Relaxed structures: RuO2

In RuO2, every Ru atom was replaced by Os or Ir. Each began in the structure of RuO2, and the atoms and the lattice relaxed within its symmetry.

OsO2 (Pa-3), relaxed in r2SCAN (VASP):
{"group": "Pa-3", "cell": {"a": 4.899}, "sites": [["O", "8c", 0.1507, 0.6507, 0.8493], ["Os", "4a", 0, 0, 0]]}

OsO2 (Pa-3), relaxed in PBEsol (VASP):
{"group": "Pa-3", "cell": {"a": 4.878}, "sites": [["O", "8c", 0.1505, 0.6505, 0.8495], ["Os", "4a", 0, 0, 0]]}

IrO2 (Pa-3), relaxed in mBEEF (VASP):
{"group": "Pa-3", "cell": {"a": 4.869}, "sites": [["Ir", "4a", 0, 0, 0], ["O", "8c", 0.1512, 0.6512, 0.8488]]}
